Relaxed structures: TiSe2

A uniaxial stress strained TiSe2 along [11-20]. Positive strain is tensile. The atoms and the rest of the lattice relaxed, so that the only stress is the imposed one.

TiSe2 (P-3m1), -0.75% uniaxial strain along [11-20], relaxed in r2SCAN+D3(BJ) (VASP):
{"group": "C2/m", "cell": {"a": 6.137, "b": 3.511, "c": 6.039, "beta": 90.16}, "sites": [["Se", "4i", 0.1666, 0.5, 0.7475], ["Ti", "2a", 0, 0, 0]]}

TiSe2 (P-3m1), -0.75% uniaxial strain along [11-20], relaxed in rev-vdW-DF2 (VASP):
{"group": "C2/m", "cell": {"a": 6.106, "b": 3.493, "c": 5.998, "beta": 90.17}, "sites": [["Se", "4i", 0.1666, 0.5, 0.7411], ["Ti", "2a", 0, 0, 0]]}

TiSe2 (P-3m1), -0.75% uniaxial strain along [11-20], relaxed in LDA (SIESTA):
{"group": "C2/m", "cell": {"a": 6.029, "b": 3.449, "c": 5.843, "beta": 90.17}, "sites": [["Se", "4i", 0.1667, 0.5, 0.7345], ["Ti", "2a", 0, 0, 0]]}

TiSe2 (P-3m1), +0.75% uniaxial strain along [11-20], relaxed in r2SCAN+D3(BJ) (VASP):
{"group": "C2/m", "cell": {"a": 6.118, "b": 3.564, "c": 6.015, "beta": 90.16}, "sites": [["Se", "4i", 0.1667, 0.5, 0.2521], ["Ti", "2a", 0, 0, 0]]}

TiSe2 (P-3m1), +0.75% uniaxial strain along [11-20], relaxed in rev-vdW-DF2 (VASP):
{"group": "C2/m", "cell": {"a": 6.086, "b": 3.546, "c": 5.977, "beta": 90.16}, "sites": [["Se", "4i", 0.1667, 0.5, 0.2583], ["Ti", "2a", 0, 0, 0]]}

TiSe2 (P-3m1), +0.75% uniaxial strain along [11-20], relaxed in LDA (SIESTA):
{"group": "C2/m", "cell": {"a": 6.01, "b": 3.501, "c": 5.823, "beta": 90.16}, "sites": [["Se", "4i", 0.1667, 0.5, 0.2649], ["Ti", "2a", 0, 0, 0]]}

TiSe2 (P-3m1), +1.5% uniaxial strain along [11-20], relaxed in r2SCAN+D3(BJ) (VASP):
{"group": "C2/m", "cell": {"a": 6.109, "b": 3.59, "c": 6.001, "beta": 90.33}, "sites": [["Se", "4i", 0.1668, 0.5, 0.252], ["Ti", "2a", 0, 0, 0]]}

TiSe2 (P-3m1), +1.5% uniaxial strain along [11-20], relaxed in rev-vdW-DF2 (VASP):
{"group": "C2/m", "cell": {"a": 6.077, "b": 3.572, "c": 5.965, "beta": 90.32}, "sites": [["Se", "4i", 0.1667, 0.5, 0.2581], ["Ti", "2a", 0, 0, 0]]}

TiSe2 (P-3m1), +1.5% uniaxial strain along [11-20], relaxed in LDA (SIESTA):
{"group": "C2/m", "cell": {"a": 6.001, "b": 3.527, "c": 5.813, "beta": 90.32}, "sites": [["Se", "4i", 0.1667, 0.5, 0.2646], ["Ti", "2a", 0, 0, 0]]}

TiSe2 (P-3m1), +1.5% uniaxial strain along [11-20], other dimensions held, relaxed in r2SCAN+D3(BJ) (VASP):
{"group": "C2/m", "cell": {"a": 6.127, "b": 3.59, "c": 6.028, "beta": 90.0}, "sites": [["Se", "4i", 0.1657, 0.5, 0.7493], ["Ti", "2a", 0, 0, 0]]}

TiSe2 (P-3m1), +1.5% uniaxial strain along [11-20], other dimensions held, relaxed in rev-vdW-DF2 (VASP):
{"group": "C2/m", "cell": {"a": 6.096, "b": 3.572, "c": 5.986, "beta": 90.0}, "sites": [["Se", "4i", 0.1657, 0.5, 0.743], ["Ti", "2a", 0, 0, 0]]}

TiSe2 (P-3m1), +1.5% uniaxial strain along [11-20], other dimensions held, relaxed in LDA (SIESTA):
{"group": "C2/m", "cell": {"a": 6.019, "b": 3.527, "c": 5.833, "beta": 90.0}, "sites": [["Se", "4i", 0.1656, 0.5, 0.7365], ["Ti", "2a", 0, 0, 0]]}
